Relaxed structures: Ca3N2

In Ca3N2, every Ca atom was replaced by Mg, Zn, Sr or Cd. Each began in the structure of Ca3N2, and the atoms and the lattice relaxed within its symmetry.

Ca3N2 (P-3m1), relaxed in optB88-vdW (SIESTA):
{"group": "P-3m1", "cell": {"a": 3.871, "c": 6.656}, "sites": [["Ca", "1a", 0, 0, 0], ["Ca", "2d", "1/3", "2/3", 0.3391], ["N", "2d", "1/3", "2/3", 0.7658]]}

Mg3N2 (P-3m1), relaxed in optB88-vdW (SIESTA):
{"group": "P-3m1", "cell": {"a": 3.449, "c": 5.763}, "sites": [["Mg", "1a", 0, 0, 0], ["Mg", "2d", "1/3", "2/3", 0.3421], ["N", "2d", "1/3", "2/3", 0.757]]}

Zn3N2 (P-3m1), unstable to distortion according to a learned potential, relaxed in r2SCAN (our DFT code):
{"group": "P-3m1", "cell": {"a": 3.334, "c": 5.659}, "sites": [["N", "2d", "1/3", "2/3", 0.7634], ["Zn", "1a", 0, 0, 0], ["Zn", "2d", "1/3", "2/3", 0.3424]]}

Zn3N2 (P-3m1), unstable to distortion according to a learned potential, relaxed in HSE06 (our DFT code):
{"group": "P-3m1", "cell": {"a": 3.344, "c": 5.663}, "sites": [["N", "2d", "1/3", "2/3", 0.762], ["Zn", "1a", 0, 0, 0], ["Zn", "2d", "1/3", "2/3", 0.3416]]}

Zn3N2 (P-3m1), unstable to distortion according to a learned potential, relaxed in optB88-vdW (SIESTA):
{"group": "P-3m1", "cell": {"a": 3.369, "c": 5.711}, "sites": [["N", "2d", "1/3", "2/3", 0.7651], ["Zn", "1a", 0, 0, 0], ["Zn", "2d", "1/3", "2/3", 0.3448]]}

Sr3N2 (P-3m1), relaxed in optB88-vdW (SIESTA):
{"group": "P-3m1", "cell": {"a": 3.893, "c": 9.079}, "sites": [["N", "2d", "1/3", "2/3", 0.8132], ["Sr", "1a", 0, 0, 0], ["Sr", "2d", "1/3", "2/3", 0.3064]]}

Cd3N2 (P-3m1), unstable to distortion according to a learned potential, relaxed in r2SCAN (our DFT code):
{"group": "P-3m1", "cell": {"a": 3.684, "c": 6.436}, "sites": [["Cd", "1a", 0, 0, 0], ["Cd", "2d", "1/3", "2/3", 0.3424], ["N", "2d", "1/3", "2/3", 0.7777]]}

Cd3N2 (P-3m1), unstable to distortion according to a learned potential, relaxed in HSE06 (our DFT code):
{"group": "P-3m1", "cell": {"a": 3.686, "c": 6.437}, "sites": [["Cd", "1a", 0, 0, 0], ["Cd", "2d", "1/3", "2/3", 0.3406], ["N", "2d", "1/3", "2/3", 0.7746]]}

Cd3N2 (P-3m1), unstable to distortion according to a learned potential, relaxed in optB88-vdW (SIESTA):
{"group": "P-3m1", "cell": {"a": 3.709, "c": 6.56}, "sites": [["Cd", "1a", 0, 0, 0], ["Cd", "2d", "1/3", "2/3", 0.3436], ["N", "2d", "1/3", "2/3", 0.7815]]}

Cd3N2 (P-3m1), held on the lattice of Ca3N2, relaxed in r2SCAN (our DFT code):
{"group": "P-3m1", "cell": {"a": 3.881, "c": 6.565}, "sites": [["Cd", "1a", 0, 0, 0], ["Cd", "2d", "1/3", "2/3", 0.3357], ["N", "2d", "1/3", "2/3", 0.7652]]}

Cd3N2 (P-3m1), held on the lattice of Ca3N2, relaxed in PBEsol (our DFT code):
{"group": "P-3m1", "cell": {"a": 3.834, "c": 6.619}, "sites": [["Cd", "1a", 0, 0, 0], ["Cd", "2d", "1/3", "2/3", 0.3339], ["N", "2d", "1/3", "2/3", 0.7687]]}

Cd3N2 (P-3m1), held on the lattice of Ca3N2, relaxed in HSE06 (our DFT code):
{"group": "P-3m1", "cell": {"a": 3.872, "c": 6.638}, "sites": [["Cd", "1a", 0, 0, 0], ["Cd", "2d", "1/3", "2/3", 0.3331], ["N", "2d", "1/3", "2/3", 0.7649]]}

Cd3N2 (P-3m1), held on the lattice of Ca3N2, relaxed in optB88-vdW (SIESTA):
{"group": "P-3m1", "cell": {"a": 3.87, "c": 6.658}, "sites": [["Cd", "1a", 0, 0, 0], ["Cd", "2d", "1/3", "2/3", 0.339], ["N", "2d", "1/3", "2/3", 0.7714]]}
